Relaxed structures: HfZr2TiO8

In HfZr2TiO8, every Ti atom was replaced by Si, Ge or Nb. Each began in the structure of HfZr2TiO8, and the atoms and the lattice relaxed within its symmetry.

HfZr2TiO8 (Cm), relaxed in WC (SIESTA):
{"group": "Cm", "cell": {"a": 11.106, "b": 3.952, "c": 7.873, "beta": 110.75}, "sites": [["Hf", "2a", 0.4923, 0.5, 0.995], ["O", "2a", 0.0394, 0.5, 0.0217], ["O", "2a", 0.0636, 0.5, 0.5303], ["O", "2a", 0.1958, 0, 0.0982], ["O", "2a", 0.2166, 0, 0.6071], ["O", "2a", 0.2905, 0.5, 0.888], ["O", "2a", 0.2951, 0.5, 0.4058], ["O", "2a", 0.4482, 0.5, 0.7219], ["O", "2a", 0.4496, 0.5, 0.2275], ["Ti", "2a", 0.2542, 0.5, 0.6232], ["Zr", "2a", 0.0091, 0, 0.5059], ["Zr", "2a", 0.2456, 0.5, 0.1254]]}

HfZr2SiO8 (Cm), unstable to distortion according to a learned potential, relaxed in PBEsol (VASP):
{"group": "Cm", "cell": {"a": 10.933, "b": 3.906, "c": 7.652, "beta": 110.94}, "sites": [["Hf", "2a", 0.0122, 0, 0.0066], ["O", "2a", 0.0533, 0, 0.7685], ["O", "2a", 0.0627, 0, 0.2881], ["O", "2a", 0.216, 0, 0.1285], ["O", "2a", 0.2191, 0, 0.5921], ["O", "2a", 0.2727, 0.5, 0.3878], ["O", "2a", 0.3081, 0.5, 0.9217], ["O", "2a", 0.4137, 0, 0.4556], ["O", "2a", 0.4659, 0, 0.97], ["Si", "2a", 0.2392, 0, 0.3735], ["Zr", "2a", 0.2585, 0, 0.8714], ["Zr", "2a", 0.4785, 0.5, 0.4862]]}

HfZr2SiO8 (Cm), unstable to distortion according to a learned potential, relaxed in WC (SIESTA):
{"group": "Cm", "cell": {"a": 10.952, "b": 3.915, "c": 7.669, "beta": 111.02}, "sites": [["Hf", "2a", 0.0123, 0, 0.0061], ["O", "2a", 0.0535, 0, 0.7683], ["O", "2a", 0.062, 0, 0.2875], ["O", "2a", 0.2161, 0, 0.1279], ["O", "2a", 0.2191, 0, 0.5931], ["O", "2a", 0.2724, 0.5, 0.3881], ["O", "2a", 0.3084, 0.5, 0.9235], ["O", "2a", 0.4141, 0, 0.4559], ["O", "2a", 0.4661, 0, 0.9681], ["Si", "2a", 0.2389, 0, 0.3737], ["Zr", "2a", 0.2588, 0, 0.8719], ["Zr", "2a", 0.4783, 0.5, 0.4861]]}

HfZr2GeO8 (Cm), relaxed in r2SCAN (VASP):
{"group": "Cm", "cell": {"a": 11.103, "b": 3.937, "c": 7.796, "beta": 110.84}, "sites": [["Ge", "2a", 0.2411, 0, 0.3743], ["Hf", "2a", 0.0095, 0, 0.0039], ["O", "2a", 0.0537, 0, 0.7725], ["O", "2a", 0.0555, 0, 0.2808], ["O", "2a", 0.2081, 0, 0.5939], ["O", "2a", 0.2123, 0, 0.1182], ["O", "2a", 0.2796, 0.5, 0.3914], ["O", "2a", 0.3077, 0.5, 0.9104], ["O", "2a", 0.4247, 0, 0.4643], ["O", "2a", 0.4635, 0, 0.9735], ["Zr", "2a", 0.2576, 0, 0.8748], ["Zr", "2a", 0.4865, 0.5, 0.492]]}

HfZr2GeO8 (Cm), relaxed in PBEsol (VASP):
{"group": "Cm", "cell": {"a": 11.115, "b": 3.927, "c": 7.783, "beta": 110.92}, "sites": [["Ge", "2a", 0.2415, 0, 0.3747], ["Hf", "2a", 0.0088, 0, 0.0027], ["O", "2a", 0.0541, 0, 0.7724], ["O", "2a", 0.0555, 0, 0.2802], ["O", "2a", 0.207, 0, 0.5945], ["O", "2a", 0.2115, 0, 0.1171], ["O", "2a", 0.2814, 0.5, 0.3927], ["O", "2a", 0.3074, 0.5, 0.9128], ["O", "2a", 0.4257, 0, 0.4646], ["O", "2a", 0.4622, 0, 0.9701], ["Zr", "2a", 0.2572, 0, 0.8758], ["Zr", "2a", 0.4878, 0.5, 0.4924]]}

HfZr2GeO8 (Cm), relaxed in WC (SIESTA):
{"group": "Cm", "cell": {"a": 11.186, "b": 3.938, "c": 7.816, "beta": 111.02}, "sites": [["Ge", "2a", 0.2414, 0, 0.3752], ["Hf", "2a", 0.0083, 0, 0.0013], ["O", "2a", 0.0541, 0, 0.2786], ["O", "2a", 0.0547, 0, 0.7728], ["O", "2a", 0.2053, 0, 0.5955], ["O", "2a", 0.2103, 0, 0.115], ["O", "2a", 0.2833, 0.5, 0.3941], ["O", "2a", 0.3077, 0.5, 0.9141], ["O", "2a", 0.4274, 0, 0.4658], ["O", "2a", 0.4614, 0, 0.9675], ["Zr", "2a", 0.2574, 0, 0.8772], ["Zr", "2a", 0.4888, 0.5, 0.493]]}

HfZr2NbO8 (Cm), relaxed in PBEsol (VASP):
{"group": "Cm", "cell": {"a": 11.152, "b": 3.986, "c": 7.989, "beta": 111.25}, "sites": [["Hf", "2a", 0.0038, 0, 0.0004], ["Nb", "2a", 0.2479, 0, 0.3759], ["O", "2a", 0.0463, 0, 0.7725], ["O", "2a", 0.0504, 0, 0.2754], ["O", "2a", 0.2023, 0, 0.5998], ["O", "2a", 0.2061, 0, 0.105], ["O", "2a", 0.2872, 0.5, 0.3945], ["O", "2a", 0.3023, 0.5, 0.9008], ["O", "2a", 0.4447, 0, 0.4706], ["O", "2a", 0.4593, 0, 0.9799], ["Zr", "2a", 0.2527, 0, 0.8768], ["Zr", "2a", 0.497, 0.5, 0.4985]]}

HfZr2NbO8 (Cm), relaxed in WC (SIESTA):
{"group": "Cm", "cell": {"a": 11.185, "b": 3.993, "c": 8.002, "beta": 111.15}, "sites": [["Hf", "2a", 0.0036, 0, 0.0006], ["Nb", "2a", 0.2477, 0, 0.3754], ["O", "2a", 0.0468, 0, 0.7729], ["O", "2a", 0.05, 0, 0.2753], ["O", "2a", 0.2023, 0, 0.5997], ["O", "2a", 0.2059, 0, 0.1047], ["O", "2a", 0.2876, 0.5, 0.3946], ["O", "2a", 0.3024, 0.5, 0.9005], ["O", "2a", 0.445, 0, 0.4713], ["O", "2a", 0.4589, 0, 0.9798], ["Zr", "2a", 0.2527, 0, 0.8764], ["Zr", "2a", 0.497, 0.5, 0.4987]]}

HfZr2SiO8 (Cm), held on the lattice of HfZr2TiO8, relaxed in r2SCAN (VASP):
{"group": "Cm", "cell": {"a": 11.116, "b": 3.956, "c": 7.886, "beta": 110.77}, "sites": [["Hf", "2a", 0.4849, 0.5, 0.9892], ["O", "2a", 0.034, 0.5, 0.0213], ["O", "2a", 0.089, 0.5, 0.5454], ["O", "2a", 0.1909, 0, 0.0899], ["O", "2a", 0.2255, 0, 0.6106], ["O", "2a", 0.2804, 0.5, 0.41], ["O", "2a", 0.2864, 0.5, 0.8689], ["O", "2a", 0.4369, 0.5, 0.709], ["O", "2a", 0.4457, 0.5, 0.2293], ["Si", "2a", 0.2621, 0.5, 0.6273], ["Zr", "2a", 0.0228, 0, 0.5122], ["Zr", "2a", 0.2413, 0.5, 0.1369]]}

HfZr2SiO8 (Cm), held on the lattice of HfZr2TiO8, relaxed in PBEsol (VASP):
{"group": "Cm", "cell": {"a": 11.081, "b": 3.945, "c": 7.863, "beta": 110.77}, "sites": [["Hf", "2a", 0.486, 0.5, 0.9907], ["O", "2a", 0.0351, 0.5, 0.0228], ["O", "2a", 0.0873, 0.5, 0.544], ["O", "2a", 0.1915, 0, 0.089], ["O", "2a", 0.2242, 0, 0.6103], ["O", "2a", 0.2828, 0.5, 0.4095], ["O", "2a", 0.2861, 0.5, 0.8715], ["O", "2a", 0.4369, 0.5, 0.7104], ["O", "2a", 0.4462, 0.5, 0.2293], ["Si", "2a", 0.2615, 0.5, 0.6272], ["Zr", "2a", 0.0204, 0, 0.5111], ["Zr", "2a", 0.242, 0.5, 0.1342]]}

HfZr2SiO8 (Cm), held on the lattice of HfZr2TiO8, relaxed in WC (SIESTA):
{"group": "Cm", "cell": {"a": 11.106, "b": 3.952, "c": 7.873, "beta": 110.75}, "sites": [["Hf", "2a", 0.486, 0.5, 0.991], ["O", "2a", 0.035, 0.5, 0.0239], ["O", "2a", 0.0869, 0.5, 0.5437], ["O", "2a", 0.1912, 0, 0.0878], ["O", "2a", 0.2244, 0, 0.6103], ["O", "2a", 0.283, 0.5, 0.4086], ["O", "2a", 0.2861, 0.5, 0.8729], ["O", "2a", 0.4376, 0.5, 0.7109], ["O", "2a", 0.4459, 0.5, 0.2294], ["Si", "2a", 0.2617, 0.5, 0.627], ["Zr", "2a", 0.0204, 0, 0.511], ["Zr", "2a", 0.2418, 0.5, 0.1335]]}
